Computed properties of YGe2TaO8 (I-4m2)

This crystal was built from YSi2TaO8 (I-4m2; itself made from HfSiO4 by substitution) by replacing Si by Ge.

How was it computed?
VASP relaxed the cell in PBE, with PBE PAW potentials (O, Ge_d, Y_sv, Ta_pv), a 520 eV cutoff, Gaussian smearing of 0.02 eV. That geometry also served for the hybrid HSE06@PBE (GPAW). A copy was also relaxed with the machine-learned potential MACE-MPA-0.

Computing times, on virtual CPUs of a shared server
Method | k-points | One run
PBE (VASP) | 6×6×6 | not given
HSE06@PBE (GPAW) | 3×3×3 | 2.5 min on 4 CPUs
MACE-MPA-0 | n/a | under 1 s on 1 CPU
One run is the wall time to compute the 12-atom cell from scratch, at fixed geometry with those k-points, plus any analysis of its bands, orbitals and charges, which differs between methods.

In PBE, the valence edge lies off the points of symmetry and was only roughly located, which at times puts the hole mass 10% or more off.

What does the calculation predict?
Property | Method and value
Band gap (eV) | PBE gives 3.52, HSE06@PBE gives 5.45
Formation energy (eV/atom) | PBE gives −2.374, MACE-MPA-0 gives −2.521
Volume per atom (Å³) | PBE gives 12.20, MACE-MPA-0 gives 12.30
Bulk modulus (GPa) | MACE-MPA-0 gives 186
Harmonic-mean hole mass (m_e) | PBE gives 2.67

In PBE the gap is nearly direct; the valence edge is mainly O p.

What is known of its stability?
At 0 K, MACE-MPA-0 finds no imaginary vibration at the zone centre.

Where are the atoms?
data_YGe2TaO8
_symmetry_space_group_name_H-M 'I-4m2'
_symmetry_Int_Tables_number 119
_cell_length_a 6.833
_cell_length_b 6.833
_cell_length_c 6.272
_cell_angle_alpha 90
_cell_angle_beta 90
_cell_angle_gamma 90
loop_
_atom_site_label
_atom_site_fract_x
_atom_site_fract_y
_atom_site_fract_z
O1 0.1987 0 0.3172
O2 0 0.3244 0.0436
Ge1 0 0.5 0.25
Ge2 0 0 0.5
Y1 0 0 0
Ta1 0.5 0 0.25

Y has 8 O at 2.23 to 2.41 Å; Ta has 8 O at 2.10 to 2.20 Å; Ge has 4 O at 1.77 to 1.78 Å.